V9GaGeSi (Pmm2)

The starting structure is Materials Project mp-1216511.

Method
VASP relaxed the atoms and the lattice in PBE, with PBE PAW potentials (Si, V_pv, Ga_d, Ge_d), a 520 eV cutoff, Gaussian smearing of 0.1 eV and 6×6×2 k-points along the computed cell's own vectors. The spins are collinear and spin–orbit coupling is left out, so no moment has an orbital part. An atom's moment is the part within a sphere round it, so the atoms' moments needn't add up to the cell's.

Computing times, on virtual CPUs of a shared server
Method | k-points | Work | Runs | Total CPU time
PBE (VASP) | 6×6×2 | 1 cell of 24 atoms, relaxed | 4 | 11 h
A total includes any relaxation, mostly from another method's geometry, and further runs for band edges, spin states, other properties or references, whose cells and meshes can differ.

The PBE formation energy is against the pure elements, each relaxed by the same method, and has no fitted corrections. In a test on known compounds, such values lay typically 0.05 eV per atom from measured enthalpies, and over 0.18 in one case of ten. It doesn't show whether the crystal is stable against other compounds.

Structure
The crystal is orthorhombic (Pmm2). Its 24-atom cell in fractional coordinates:
a, b, c = 4.757, 4.742, 14.276 Å; α, β, γ = 90°, 90°, 90°
Si 0.5 0.5 0.166
Si 0 0 0.0009
V 0.5 0 0.7519
V 0.5 0 0.4139
V 0.5 0 0.082
V 0.2441 0.5 0.0041
V 0.2507 0.5 0.6666
V 0.254 0.5 0.3286
V 0 0.756 0.8373
V 0 0.7541 0.4999
V 0 0.7442 0.1635
V 0.5 0 0.9202
V 0.5 0 0.5838
V 0.5 0 0.2484
V 0.7559 0.5 0.0041
V 0.7493 0.5 0.6666
V 0.746 0.5 0.3286
V 0 0.244 0.8373
V 0 0.2459 0.4999
V 0 0.2558 0.1635
Ga 0.5 0.5 0.8352
Ga 0.5 0.5 0.4982
Ge 0 0 0.6681
Ge 0 0 0.3313

Spin moments in μB, in the same order of atoms:
PBE: 0.00 0.00 0.13 0.12 0.06 0.10 0.14 0.09 0.12 0.12 0.08 0.14 0.14 0.08 0.10 0.14 0.09 0.12 0.12 0.08 0.00 0.00 0.00 0.00

Results
Property | Method and value
Net spin moment of the 24-atom cell | PBE gives 2.36 μB
Formation energy | PBE gives −0.322 eV/atom
Volume | PBE gives 13.42 Å³ per atom

In PBE the state given has parallel spins, and no gap or one of under 0.1 eV. Its spins started with sizes of 2.5 μB on V. The crystal was relaxed from a start with parallel spins. No other order was tried, so the true one is left open. The relaxation kept the symmetry of the atoms and their starting spins. Any distortions of under 0.02 Å were then averaged out.